Relaxed structures: MoVS2Te2

One point defect at a time was put into MoVS2Te2: V vacancy; V-on-Mo antisite. The perfect cell has 24 atoms. Its lattice was held, and the atoms relaxed.

MoVS2Te2 (P3m1), spin-polarized, relaxed in PBE+D3(BJ):
{"group": "P3m1", "cell": {"a": 3.329, "c": 12.753}, "sites": [["Mo", "1b", "1/3", "2/3", 0.2231], ["S", "1a", 0, 0, 0.108], ["S", "1b", "1/3", "2/3", 0.8836], ["Te", "1a", 0, 0, 0.3732], ["Te", "1b", "1/3", "2/3", 0.6321], ["V", "1a", 0, 0, 0.7799]]}

A neutral V vacancy in MoVS2Te2 (P3m1), 24-atom cell, spin-polarized, relaxed in PBE+D3(BJ):
{"group": "P3m1", "cell": {"a": 6.658, "c": 12.753}, "sites": [["Mo", "1b", "1/3", "2/3", 0.7786], ["Mo", "3d", 0.3334, 0.1667, 0.779], ["S", "1a", 0, 0, 0.8938], ["S", "1b", "1/3", "2/3", 0.113], ["S", "3d", 0.0007, 0.5003, 0.8937], ["S", "3d", 0.3291, 0.1646, 0.1201], ["Te", "1a", 0, 0, 0.6289], ["Te", "1b", "1/3", "2/3", 0.3559], ["Te", "3d", 0.0005, 0.5003, 0.6285], ["Te", "3d", 0.3432, 0.1716, 0.3701], ["V", "3d", 0.5067, 0.0134, 0.2118]]}

A neutral V-on-Mo antisite in MoVS2Te2 (P3m1), 24-atom cell, spin-polarized, relaxed in PBE+D3(BJ):
{"group": "P3m1", "cell": {"a": 6.658, "c": 12.753}, "sites": [["Mo", "3d", 0.5003, 0.0006, 0.7798], ["S", "1a", 0, 0, 0.115], ["S", "1c", "2/3", "1/3", 0.8935], ["S", "3d", 0.0002, 0.5001, 0.1149], ["S", "3d", 0.1627, 0.3255, 0.8891], ["Te", "1a", 0, 0, 0.3668], ["Te", "1c", "2/3", "1/3", 0.6293], ["Te", "3d", 0.1654, 0.3307, 0.6301], ["Te", "3d", 0.5, 0, 0.3669], ["V", "1a", 0, 0, 0.7795], ["V", "1c", "2/3", "1/3", 0.2184], ["V", "3d", 0.1666, 0.3331, 0.2184]]}
